Relaxed structures: In8Ga4B4As15N

A second N atom was put on As sites at different distances from the first, in N-doped In2GaBAs4. All runs used one cell of 32 atoms, in which the atoms and the lattice relaxed.

In8Ga4B4As15N (Cm), relaxed in r2SCAN:
{"group": "Cm", "cell": {"a": 13.819, "b": 7.863, "c": 13.914, "beta": 110.69}, "sites": [["As", "2a", 0.1726, 0, 0.0538], ["As", "2a", 0.1833, 0.5, 0.5751], ["As", "2a", 0.1841, 0, 0.5748], ["As", "2a", 0.4081, 0.5, 0.8047], ["As", "2a", 0.4149, 0, 0.8094], ["As", "2a", 0.4426, 0.5, 0.3437], ["As", "2a", 0.4581, 0, 0.3483], ["As", "4b", 0.1969, 0.2578, 0.3248], ["As", "4b", 0.1983, 0.2552, 0.7933], ["As", "4b", 0.4374, 0.2451, 0.063], ["As", "4b", 0.4501, 0.251, 0.5479], ["B", "2a", 0.0074, 0, 0.5055], ["B", "2a", 0.0123, 0.5, 0.507], ["B", "2a", 0.2445, 0.5, 0.738], ["B", "2a", 0.2493, 0, 0.7437], ["Ga", "2a", 0.014, 0.5, 0.0022], ["Ga", "2a", 0.4858, 0.5, 0.9958], ["Ga", "4b", 0.2577, 0.2532, 0.5107], ["In", "2a", 0.2401, 0.5, 0.2223], ["In", "2a", 0.2597, 0, 0.2557], ["In", "4b", 0.0039, 0.2429, 0.2602], ["In", "4b", 0.2353, 0.2763, 0.9917], ["In", "4b", 0.4966, 0.2513, 0.7437], ["N", "2a", 0.1705, 0.5, 0.0496]]}

In8Ga4B4As15N (Cm), relaxed in PBEsol:
{"group": "Cm", "cell": {"a": 13.743, "b": 7.816, "c": 13.864, "beta": 110.52}, "sites": [["As", "2a", 0.1713, 0, 0.0533], ["As", "2a", 0.1837, 0.5, 0.5756], ["As", "2a", 0.1843, 0, 0.5754], ["As", "2a", 0.4072, 0.5, 0.8045], ["As", "2a", 0.4134, 0, 0.8095], ["As", "2a", 0.4383, 0.5, 0.3468], ["As", "2a", 0.4634, 0, 0.3497], ["As", "4b", 0.1976, 0.2544, 0.3246], ["As", "4b", 0.1988, 0.2549, 0.7925], ["As", "4b", 0.4359, 0.244, 0.0636], ["As", "4b", 0.4522, 0.2504, 0.5477], ["B", "2a", 0.01, 0, 0.5077], ["B", "2a", 0.014, 0.5, 0.5083], ["B", "2a", 0.244, 0.5, 0.7378], ["B", "2a", 0.2482, 0, 0.7433], ["Ga", "2a", 0.0128, 0.5, 0.0015], ["Ga", "2a", 0.4838, 0.5, 0.9957], ["Ga", "4b", 0.2593, 0.2534, 0.5112], ["In", "2a", 0.2351, 0.5, 0.2196], ["In", "2a", 0.2648, 0, 0.2546], ["In", "4b", 0.0037, 0.2366, 0.2605], ["In", "4b", 0.2341, 0.2762, 0.9906], ["In", "4b", 0.4966, 0.2508, 0.7437], ["N", "2a", 0.1692, 0.5, 0.0481]]}

In8Ga4B4As15N (Cm), relaxed in r2SCAN+D3(BJ):
{"group": "Cm", "cell": {"a": 13.757, "b": 7.821, "c": 13.856, "beta": 110.68}, "sites": [["As", "2a", 0.1722, 0, 0.0537], ["As", "2a", 0.1835, 0.5, 0.575], ["As", "2a", 0.1843, 0, 0.5748], ["As", "2a", 0.4081, 0.5, 0.8049], ["As", "2a", 0.4149, 0, 0.8096], ["As", "2a", 0.4417, 0.5, 0.344], ["As", "2a", 0.4591, 0, 0.3484], ["As", "4b", 0.1972, 0.2572, 0.3249], ["As", "4b", 0.1984, 0.2551, 0.7932], ["As", "4b", 0.437, 0.2446, 0.063], ["As", "4b", 0.4503, 0.2508, 0.548], ["B", "2a", 0.0076, 0, 0.5058], ["B", "2a", 0.0126, 0.5, 0.5073], ["B", "2a", 0.2444, 0.5, 0.7379], ["B", "2a", 0.2492, 0, 0.7437], ["Ga", "2a", 0.0135, 0.5, 0.0019], ["Ga", "2a", 0.4853, 0.5, 0.9957], ["Ga", "4b", 0.258, 0.2531, 0.5109], ["In", "2a", 0.2394, 0.5, 0.2218], ["In", "2a", 0.2608, 0, 0.2554], ["In", "4b", 0.0039, 0.2417, 0.2601], ["In", "4b", 0.235, 0.2762, 0.9915], ["In", "4b", 0.4968, 0.2514, 0.7439], ["N", "2a", 0.1701, 0.5, 0.0493]]}

In4Ga2B2As7N (P1), close pair, relaxed in r2SCAN:
32
Lattice="-0.0055 -7.7225 -0.0143 6.8445 -3.8563 0.0886 -2.099 3.8835 12.8263" pbc="T T T"
Ga 0.248 -7.479 0.046
In 3.329 -6.001 0.048
Ga 6.792 -7.965 0.206
N 4.763 -7.754 0.721
N 1.058 -5.79 0.74
As 4.727 -3.889 0.768
As 1.118 -1.94 0.811
In 4.616 -7.712 2.923
In 1.157 -5.849 2.934
In 1.223 -1.865 3.345
In 4.469 -3.829 3.36
As 5.776 -9.593 4.191
As 5.721 -5.821 4.245
As 2.392 -7.631 4.357
As 2.167 -3.938 4.435
B 2.28 -7.641 6.482
B 2.222 -3.887 6.512
Ga 5.748 -5.784 6.626
Ga 5.77 -1.88 6.626
As 3.278 -5.763 7.068
As 3.286 -1.889 7.059
As 0.222 -3.838 7.397
As 0.221 0.022 7.395
B 0.16 -3.844 9.502
In 3.569 -5.781 9.602
B 0.136 0.009 9.578
In 3.588 -1.899 9.664
As 1.048 -5.743 10.225
As 1.042 -1.957 10.255
As 5.092 -7.675 10.465
As 5.035 -3.868 10.519
In 1.462 -5.575 12.802

In4Ga2B2As7N (P1), close pair, relaxed in PBEsol:
32
Lattice="-0.003 -7.6546 -0.0193 6.8145 -3.8245 0.0845 -2.0934 3.8584 12.8123" pbc="T T T"
Ga 0.259 -7.431 0.035
In 3.307 -5.974 0.043
Ga 6.77 -7.922 0.194
N 4.764 -7.692 0.696
N 1.064 -5.747 0.727
As 4.71 -3.878 0.761
As 1.124 -1.947 0.81
In 4.68 -7.61 2.882
In 1.147 -5.889 2.903
In 4.326 -3.775 3.335
In 1.249 -1.799 3.339
As 5.743 -9.537 4.172
As 5.707 -5.692 4.228
As 2.482 -7.548 4.389
As 2.042 -3.933 4.457
B 2.252 -7.561 6.496
B 2.199 -3.832 6.519
Ga 5.71 -5.723 6.614
Ga 5.735 -1.854 6.617
As 3.251 -1.862 7.036
As 3.246 -5.695 7.059
As 0.222 -3.79 7.395
As 0.225 0.033 7.398
B 0.166 -3.798 9.487
In 3.557 -5.718 9.589
In 3.568 -1.883 9.639
B 0.149 0.018 9.564
As 1.038 -5.684 10.202
As 1.032 -1.927 10.236
As 5.079 -7.609 10.442
As 5.035 -3.823 10.504
In 1.464 -5.525 12.775

In4Ga2B2As7N (P1), close pair, relaxed in r2SCAN+D3(BJ):
32
Lattice="-0.0062 -7.6805 -0.016 6.8131 -3.8347 0.0892 -2.0857 3.8651 12.7762" pbc="T T T"
Ga 0.247 -7.444 0.04
In 3.311 -5.972 0.047
Ga 6.763 -7.922 0.202
N 4.746 -7.71 0.712
N 1.055 -5.759 0.732
As 4.707 -3.873 0.761
As 1.115 -1.936 0.808
In 4.607 -7.663 2.906
In 1.151 -5.826 2.916
In 4.433 -3.804 3.341
In 1.223 -1.846 3.333
As 5.748 -9.542 4.175
As 5.697 -5.778 4.231
As 2.396 -7.583 4.342
As 2.145 -3.92 4.421
B 2.271 -7.596 6.459
B 2.212 -3.861 6.49
Ga 5.721 -5.748 6.603
Ga 5.743 -1.867 6.602
As 3.265 -5.726 7.043
As 3.273 -1.876 7.032
As 0.219 -3.814 7.367
As 0.22 0.024 7.366
B 0.162 -3.821 9.463
B 0.139 0.011 9.541
In 3.553 -5.746 9.568
In 3.572 -1.887 9.628
As 1.043 -5.71 10.183
As 1.039 -1.945 10.216
As 5.07 -7.633 10.425
As 5.016 -3.844 10.482
In 1.461 -5.543 12.748

In4Ga2B2As7N (Cm), middle pair, relaxed in r2SCAN:
{"group": "Cm", "cell": {"a": 13.825, "b": 7.77, "c": 13.645, "beta": 108.34}, "sites": [["As", "2a", 0.0436, 0.5, 0.6555], ["As", "2a", 0.0721, 0.5, 0.1871], ["As", "2a", 0.0912, 0, 0.1972], ["As", "2a", 0.2971, 0.5, 0.4111], ["As", "2a", 0.3152, 0, 0.4269], ["As", "2a", 0.335, 0.5, 0.9493], ["As", "4b", 0.0492, 0.2419, 0.4618], ["As", "4b", 0.067, 0.2493, 0.9272], ["As", "4b", 0.2951, 0.2464, 0.2059], ["As", "4b", 0.3044, 0.2513, 0.67], ["B", "2a", 0.0313, 0, 0.5448], ["B", "2a", 0.2328, 0.5, 0.2505], ["B", "2a", 0.253, 0, 0.2633], ["B", "2a", 0.4913, 0, 0.4972], ["Ga", "2a", 0.0199, 0, 0.0057], ["Ga", "2a", 0.4914, 0, 0.9955], ["Ga", "4b", 0.2336, 0.2524, 0.4811], ["In", "2a", 0.2394, 0.5, 0.7502], ["In", "2a", 0.2905, 0, 0.7846], ["In", "4b", 0.2666, 0.2227, 0.0079], ["In", "4b", 0.495, 0.2598, 0.2615], ["In", "4b", 0.4992, 0.2834, 0.7261], ["N", "2a", 0.0378, 0, 0.6472], ["N", "2a", 0.3376, 0, 0.9511]]}

In4Ga2B2As7N (Cm), middle pair, relaxed in PBEsol:
{"group": "Cm", "cell": {"a": 13.738, "b": 7.731, "c": 13.604, "beta": 108.38}, "sites": [["As", "2a", 0.0417, 0.5, 0.6538], ["As", "2a", 0.0744, 0.5, 0.1881], ["As", "2a", 0.0937, 0, 0.1974], ["As", "2a", 0.3006, 0.5, 0.4123], ["As", "2a", 0.3162, 0, 0.4272], ["As", "2a", 0.3367, 0.5, 0.9501], ["As", "4b", 0.0474, 0.2425, 0.4613], ["As", "4b", 0.0681, 0.251, 0.9264], ["As", "4b", 0.2956, 0.2472, 0.2069], ["As", "4b", 0.3028, 0.2504, 0.6703], ["B", "2a", 0.026, 0, 0.5409], ["B", "2a", 0.2356, 0.5, 0.2509], ["B", "2a", 0.2547, 0, 0.2642], ["B", "2a", 0.489, 0, 0.4953], ["Ga", "2a", 0.0224, 0, 0.0055], ["Ga", "2a", 0.4921, 0, 0.996], ["Ga", "4b", 0.2331, 0.2525, 0.4811], ["In", "2a", 0.2381, 0.5, 0.7514], ["In", "2a", 0.288, 0, 0.7859], ["In", "4b", 0.2677, 0.2229, 0.0089], ["In", "4b", 0.4961, 0.2603, 0.2611], ["In", "4b", 0.4984, 0.2839, 0.7257], ["N", "2a", 0.0341, 0, 0.6445], ["N", "2a", 0.3382, 0, 0.9526]]}

In4Ga2B2As7N (Cm), middle pair, relaxed in r2SCAN+D3(BJ):
{"group": "Cm", "cell": {"a": 13.744, "b": 7.733, "c": 13.587, "beta": 108.44}, "sites": [["As", "2a", 0.0428, 0.5, 0.6555], ["As", "2a", 0.0719, 0.5, 0.1869], ["As", "2a", 0.0916, 0, 0.1973], ["As", "2a", 0.2984, 0.5, 0.4116], ["As", "2a", 0.3154, 0, 0.4271], ["As", "2a", 0.3353, 0.5, 0.9496], ["As", "4b", 0.049, 0.2415, 0.4617], ["As", "4b", 0.067, 0.2501, 0.9273], ["As", "4b", 0.2951, 0.2466, 0.2058], ["As", "4b", 0.3042, 0.2518, 0.6697], ["B", "2a", 0.0322, 0, 0.5449], ["B", "2a", 0.2333, 0.5, 0.2503], ["B", "2a", 0.2535, 0, 0.2635], ["B", "2a", 0.4908, 0, 0.4969], ["Ga", "2a", 0.0205, 0, 0.006], ["Ga", "2a", 0.4906, 0, 0.995], ["Ga", "4b", 0.2338, 0.2528, 0.4811], ["In", "2a", 0.2388, 0.5, 0.7506], ["In", "2a", 0.2865, 0, 0.7828], ["In", "4b", 0.2667, 0.2226, 0.008], ["In", "4b", 0.4951, 0.26, 0.2614], ["In", "4b", 0.4995, 0.2838, 0.7266], ["N", "2a", 0.0408, 0, 0.6485], ["N", "2a", 0.3366, 0, 0.9501]]}

In4Ga2B2As7N (Cm), far pair, relaxed in r2SCAN:
{"group": "Cm", "cell": {"a": 13.66, "b": 7.791, "c": 13.74, "beta": 111.08}, "sites": [["As", "2a", 0.1567, 0, 0.0475], ["As", "2a", 0.1857, 0, 0.5767], ["As", "2a", 0.1977, 0.5, 0.5843], ["As", "2a", 0.4161, 0, 0.8084], ["As", "2a", 0.4431, 0.5, 0.3444], ["As", "2a", 0.462, 0, 0.3534], ["As", "4b", 0.1976, 0.2592, 0.324], ["As", "4b", 0.1994, 0.2469, 0.7916], ["As", "4b", 0.4328, 0.2484, 0.0559], ["As", "4b", 0.4534, 0.255, 0.5532], ["B", "2a", 0.0107, 0, 0.5082], ["B", "2a", 0.021, 0.5, 0.5186], ["B", "2a", 0.2489, 0, 0.7504], ["B", "2a", 0.2841, 0.5, 0.7513], ["Ga", "2a", 0.0115, 0.5, 0.0009], ["Ga", "2a", 0.4638, 0.5, 0.9653], ["Ga", "4b", 0.26, 0.251, 0.5114], ["In", "2a", 0.2405, 0.5, 0.2191], ["In", "2a", 0.2586, 0, 0.2532], ["In", "4b", 0.0029, 0.241, 0.2565], ["In", "4b", 0.2294, 0.2693, 0.9889], ["In", "4b", 0.4908, 0.2782, 0.7518], ["N", "2a", 0.1685, 0.5, 0.047], ["N", "2a", 0.3989, 0.5, 0.8049]]}

In4Ga2B2As7N (Cm), far pair, relaxed in PBEsol:
{"group": "Cm", "cell": {"a": 13.568, "b": 7.726, "c": 13.666, "beta": 110.67}, "sites": [["As", "2a", 0.1528, 0, 0.0501], ["As", "2a", 0.1878, 0, 0.577], ["As", "2a", 0.199, 0.5, 0.5854], ["As", "2a", 0.4154, 0, 0.8076], ["As", "2a", 0.433, 0.5, 0.3496], ["As", "2a", 0.4777, 0, 0.3568], ["As", "4b", 0.198, 0.2486, 0.3223], ["As", "4b", 0.2001, 0.2491, 0.7898], ["As", "4b", 0.4293, 0.247, 0.0564], ["As", "4b", 0.4567, 0.2543, 0.5536], ["B", "2a", 0.0151, 0, 0.5115], ["B", "2a", 0.0251, 0.5, 0.5213], ["B", "2a", 0.2494, 0, 0.7488], ["B", "2a", 0.2819, 0.5, 0.7519], ["Ga", "2a", 0.0086, 0.5, 0.9995], ["Ga", "2a", 0.4591, 0.5, 0.9643], ["Ga", "4b", 0.2625, 0.2522, 0.5108], ["In", "2a", 0.228, 0.5, 0.2152], ["In", "2a", 0.2746, 0, 0.2533], ["In", "4b", 0.0019, 0.2263, 0.2567], ["In", "4b", 0.2255, 0.2669, 0.9871], ["In", "4b", 0.4907, 0.2807, 0.7523], ["N", "2a", 0.1653, 0.5, 0.0441], ["N", "2a", 0.3978, 0.5, 0.8051]]}

In4Ga2B2As7N (Cm), far pair, relaxed in r2SCAN+D3(BJ):
{"group": "Cm", "cell": {"a": 13.597, "b": 7.742, "c": 13.685, "beta": 111.06}, "sites": [["As", "2a", 0.0363, 0.5, 0.6461], ["As", "2a", 0.0579, 0, 0.6552], ["As", "2a", 0.0837, 0.5, 0.1916], ["As", "2a", 0.3023, 0, 0.4158], ["As", "2a", 0.3141, 0.5, 0.4234], ["As", "2a", 0.3442, 0.5, 0.9526], ["As", "4b", 0.0463, 0.2452, 0.4463], ["As", "4b", 0.0677, 0.2519, 0.9439], ["As", "4b", 0.3006, 0.2522, 0.2087], ["As", "4b", 0.302, 0.2417, 0.6759], ["B", "2a", 0.2169, 0, 0.2487], ["B", "2a", 0.251, 0.5, 0.25], ["B", "2a", 0.4786, 0, 0.4808], ["B", "2a", 0.489, 0.5, 0.4914], ["Ga", "2a", 0.0371, 0, 0.0349], ["Ga", "2a", 0.489, 0, 0.9994], ["Ga", "4b", 0.2396, 0.249, 0.4886], ["In", "2a", 0.2395, 0.5, 0.7472], ["In", "2a", 0.2602, 0, 0.7815], ["In", "4b", 0.0092, 0.2209, 0.2478], ["In", "4b", 0.2711, 0.2309, 0.0115], ["In", "4b", 0.4969, 0.2604, 0.7436], ["N", "2a", 0.1011, 0, 0.1951], ["N", "2a", 0.3319, 0, 0.9534]]}
